Computed properties of ScCr2Ge2 (I4/mmm)

ScCr2Ge2 was modelled from NpCr2Ge2 (I4/mmm) by replacing Np by Sc.

Our DFT code relaxed the cell in PBEsol, with our DFT code's soft PAW datasets, plane waves to 420 eV, Gaussian smearing of 0.1 eV. That geometry also served for r2SCAN+SOC (VASP). A copy was also relaxed with the hybrid HSE06 (our DFT code).

Computing times, on virtual CPUs of a shared AMD EPYC server
Method | k-points | One run
PBEsol (our DFT code) | 9×9×9 | 74 s on 1 CPU
r2SCAN (VASP) | 9×9×9 | not given
r2SCAN+SOC (VASP) | 9×9×9 | not given
rMS-RPBEl (VASP) | 9×9×9 | not given
HSE06 (our DFT code) | 7×7×7 | 2.3 min on 8 CPUs
PBEsol+DMFT (w2dynamics) | 12×12×12 | not given
One run is the wall time to compute the 5-atom cell from scratch, at fixed geometry with those k-points, plus any analysis of its bands, orbitals and charges, which differs between methods. DMFT's k-points and times are for primitive cells, which can have fewer atoms, and one run covers its bands and all the iterations of its loop.

A machine-learned potential finds that this structure, once disturbed, distorts and gains at least 8 meV per atom. HSE06 tends to make a metal's bands too wide and its moments too large, so a GGA is often nearer to measurement. The density of states is a broadened average over interpolated bands, and can be 20% or more from the value at the Fermi level itself. Bulk ScCr2Ge2 was computed with one antiparallel order, which can lower its symmetry. At its relaxed geometry under PBEsol, the parallel order ends about 130 meV per magnetic atom higher, and no other order was tried.

The crystal is tetragonal (I4/mmm). Its primitive cell in POSCAR format:
ScCr2Ge2
1.0
0 -3.7815 0
-3.7815 0 0
1.8908 -1.8908 -5.4419
Cr Ge Sc
2 2 1
Direct
0.75 0.75 0.5
0.25 0.25 0.5
0.3893 0.6107 0.2213
0.6107 0.3893 0.7787
0 0 0

Formation energy (eV/atom): PBEsol gives −0.304, HSE06 gives −0.407
Volume per atom (Å³): PBEsol gives 15.56, HSE06 gives 17.37
Density of states at E_F (states/eV per atom): PBEsol gives 0.51, HSE06 gives 0.26, r2SCAN+SOC gives 0.41
Highest phonon at Γ (cm⁻¹): PBEsol gives 310, HSE06 gives 300

It has no band gap in PBEsol, and the states at the Fermi level are mainly Cr d. It has none in HSE06 either. The machine-learned potential MACE-MPA-0 has no result, as it relaxes the parent to another structure. Dynamical mean-field theory (PBEsol+DMFT in w2dynamics; U = 4.5 eV and J = 0.7 eV on Cr d) describes the paramagnet at 600 K. Such results depend on U and J. The paramagnet is a metal whose quasiparticles are damped, so its mass enhancement is rough. It has a mass enhancement of 2.6 and unscreened d moments of up to 1.4 μB.

At 0 K, PBEsol finds it unstable against strain, though HSE06 finds no imaginary vibration at the zone centre.